Relaxed structures: SnCO4

Biaxial strain was applied to SnCO4 in the (001) plane. Positive strain is tensile. Indices refer to the conventional cell of the ordered crystal (Cc). The atoms and the rest of the lattice relaxed, so that the only stress is the imposed one.

SnCO4 (Cc), -2% biaxial strain in the (001) plane, relaxed in PBEsol (GPAW):
{"group": "Cc", "cell": {"a": 7.803, "b": 4.806, "c": 7.81, "beta": 108.19}, "sites": [["C", "4a", 0.1889, 0.1207, 0.8096], ["O", "4a", 0.0438, 0.0472, 0.2998], ["O", "4a", 0.1548, 0.259, 0.6458], ["O", "4a", 0.228, 0.3403, 0.9375], ["O", "4a", 0.3408, 0.0482, 0.3484], ["Sn", "4a", 0.2937, 0.3936, 0.2089]]}

SnCO4 (Cc), -1% biaxial strain in the (001) plane, relaxed in PBEsol (GPAW):
{"group": "Cc", "cell": {"a": 7.884, "b": 4.855, "c": 7.758, "beta": 108.27}, "sites": [["C", "4a", 0.3117, 0.3768, 0.6918], ["O", "4a", 0.1627, 0.4522, 0.1522], ["O", "4a", 0.27, 0.1586, 0.5622], ["O", "4a", 0.3428, 0.2391, 0.8557], ["O", "4a", 0.4567, 0.4614, 0.2002], ["Sn", "4a", 0.2061, 0.1056, 0.2879]]}

SnCO4 (Cc), +1% biaxial strain in the (001) plane, relaxed in PBEsol (GPAW):
{"group": "Cc", "cell": {"a": 8.044, "b": 4.953, "c": 7.683, "beta": 108.42}, "sites": [["C", "4a", 0.187, 0.1299, 0.8056], ["O", "4a", 0.0426, 0.0193, 0.3014], ["O", "4a", 0.1602, 0.2674, 0.6421], ["O", "4a", 0.2354, 0.3438, 0.9388], ["O", "4a", 0.3299, 0.0456, 0.3447], ["Sn", "4a", 0.2947, 0.3941, 0.2174]]}

SnCO4 (Cc), +2% biaxial strain in the (001) plane, relaxed in PBEsol (GPAW):
{"group": "Cc", "cell": {"a": 8.123, "b": 5.002, "c": 7.653, "beta": 108.44}, "sites": [["C", "4a", 0.3136, 0.366, 0.6956], ["O", "4a", 0.1742, 0.456, 0.1579], ["O", "4a", 0.2608, 0.1546, 0.5607], ["O", "4a", 0.3391, 0.2283, 0.8588], ["O", "4a", 0.4575, 0.4916, 0.1964], ["Sn", "4a", 0.2047, 0.1066, 0.2806]]}

SnCO4 (Cc), +2% biaxial strain in the (001) plane, other dimensions held, relaxed in PBEsol (GPAW):
{"group": "Cc", "cell": {"a": 8.123, "b": 5.002, "c": 7.733, "beta": 108.68}, "sites": [["C", "4a", 0.3135, 0.363, 0.6947], ["O", "4a", 0.1745, 0.458, 0.1598], ["O", "4a", 0.2591, 0.1536, 0.5606], ["O", "4a", 0.341, 0.2244, 0.8567], ["O", "4a", 0.4573, 0.4944, 0.1949], ["Sn", "4a", 0.2046, 0.1097, 0.2832]]}
